Relaxed structures: Te

One point defect at a time was put into strained Te: Te vacancy; Te interstitial; H interstitial. The perfect cell has 27 atoms. Its lattice was held, and the atoms relaxed.

Te (P3221), under +1.6% of biaxial strain in the (0001) plane, relaxed in rev-vdW-DF2 (VASP):
{"group": "P3_221", "cell": {"a": 4.464, "c": 5.935}, "sites": [["Te", "3a", 0, 0.2672, "1/3"]]}

A neutral Te vacancy in Te (P3221), under +1.6% of biaxial strain in the (0001) plane, 27-atom cell, relaxed in rev-vdW-DF2 (VASP):
{"group": "C2", "cell": {"a": 14.166, "b": 13.392, "c": 9.747, "beta": 94.43}, "sites": [["Te", "2a", 0, 0.1165, 0], ["Te", "2a", 0, 0.4695, 0], ["Te", "4c", 0.0109, 0.7658, 0.3594], ["Te", "4c", 0.0133, 0.435, 0.3552], ["Te", "4c", 0.015, 0.1056, 0.3552], ["Te", "4c", 0.1274, 0.9236, 0.976], ["Te", "4c", 0.1519, 0.6068, 0.9779], ["Te", "4c", 0.154, 0.2663, 0.9751], ["Te", "4c", 0.1664, 0.967, 0.3318], ["Te", "4c", 0.1688, 0.6316, 0.3344], ["Te", "4c", 0.1692, 0.3006, 0.3284], ["Te", "4c", 0.1747, 0.9389, 0.704], ["Te", "4c", 0.1765, 0.2673, 0.691], ["Te", "4c", 0.1772, 0.6001, 0.694]]}

A neutral H interstitial in Te (P3221), under +1.6% of biaxial strain in the (0001) plane, 27-atom cell, relaxed in rev-vdW-DF2 (VASP):
28
Lattice="6.6959 -3.8659 5.9347 -6.6959 -3.8659 5.9347 0 -7.7318 -5.9347" pbc="T T T"
Te -0.591 -8.754 -3.943
Te -0.586 -6.707 -1.944
Te -5.499 -11.587 0.007
Te -1.007 -11.555 -0.029
Te 3.452 -11.554 0.002
Te 1.224 -7.727 0.031
Te -1.048 -3.882 0.045
Te -3.236 -7.748 0.08
H 4.677 -8.081 1
Te 1.649 -12.66 1.919
Te -2.793 -12.621 1.955
Te -5.095 -8.757 1.997
Te -0.62 -8.714 1.985
Te -2.865 -4.895 2.028
Te 1.658 -4.896 1.996
Te 3.565 -8.954 2.256
Te -2.768 -10.564 3.907
Te 1.643 -10.557 3.967
Te -5.087 -6.698 3.983
Te 3.853 -6.741 4.027
Te -0.617 -6.644 3.967
Te -2.83 -2.811 3.967
Te 1.665 -2.8 3.951
Te -0.708 -11.421 5.677
Te -3.268 -7.74 5.938
Te 1.177 -7.677 5.948
Te -0.6 -8.779 7.903
Te -0.578 -6.703 9.878
